ScV5Ge5 (C2/m)

The starting structure is Materials Project mp-1219583.

Method
VASP relaxed the atoms and the lattice in PBE, with PBE PAW potentials (Sc_sv, V_pv, Ge_d), a 520 eV cutoff, Gaussian smearing of 0.1 eV and 5×4×5 k-points along the computed cell's own vectors. The spins are collinear and spin–orbit coupling is left out, so no moment has an orbital part. An atom's moment is the part within a sphere round it, so the atoms' moments needn't add up to the cell's. In a test, a search of spin orders like the one below ended with antiparallel spins for three in four known antiferromagnets, and with parallel ones for seven in eight ferromagnets.

Computing times, on virtual CPUs of a shared Intel Xeon server
Method | k-points | Work | Runs | Total CPU time
PBE (VASP) | 5×4×5 | 1 cell of 22 atoms, relaxed | 4 | 14 h
A total includes any relaxation, mostly from another method's geometry, and further runs for band edges, spin states, other properties or references, whose cells and meshes can differ.

The PBE formation energy is against the pure elements, each relaxed by the same method, and has no fitted corrections. In a test on known compounds, such values lay typically 0.05 eV per atom from measured enthalpies, and over 0.18 in one case of ten. It doesn't show whether the crystal is stable against other compounds.

Results
Net spin moment of the 22-atom cell: PBE gives 0.01 μB
Formation energy: PBE gives −0.423 eV/atom
Volume: PBE gives 14.86 Å³ per atom

In PBE the state given has no atom with a moment of 0.1 μB or more, and no gap or one of under 0.1 eV. Its spins started with sizes of 2.5 μB on V. The crystal was first relaxed from a start with parallel spins, and two other patterns of signs were then tried at that geometry. The first state is the one given. The nearest other had antiparallel spins that don't cancel, with a net moment of 0.44 μB for this cell, and lay within 1 meV per atom of V of it, above or below. So small a difference leaves the true order open. The relaxation kept the symmetry of the atoms and their starting spins. Any distortions of under 0.02 Å were then averaged out.

Structure
The crystal is monoclinic, C2/m (No. 12), with a = 18.304 Å, b = 5.075 Å, c = 7.763 Å, β = 115.0°. These and the sites are of the conventional cell, and the computed one has 22 atoms.

Element | Site | Position | Spin moment in PBE (μB)
Sc | 4i | 0.6435, 0, 0.0329 | 0.00
V | 4i | 0.0647, 0, 0.8057 | 0.00
V | 4i | 0.5659, 0, 0.3216 | 0.00
V | 8j | 0.3107, 0.2520, 0.3106 | 0.00
V | 4i | 0.1444, 0, 0.2585 | 0.01
Ge | 4i | 0.4348, 0, 0.3438 | 0.00
Ge | 4i | 0.0669, 0, 0.4679 | 0.00
Ge | 4g | 0, 0.2466, 0 | 0.00
Ge | 4i | 0.2113, 0, 0.0140 | 0.00
Ge | 4i | 0.2852, 0, 0.5788 | 0.00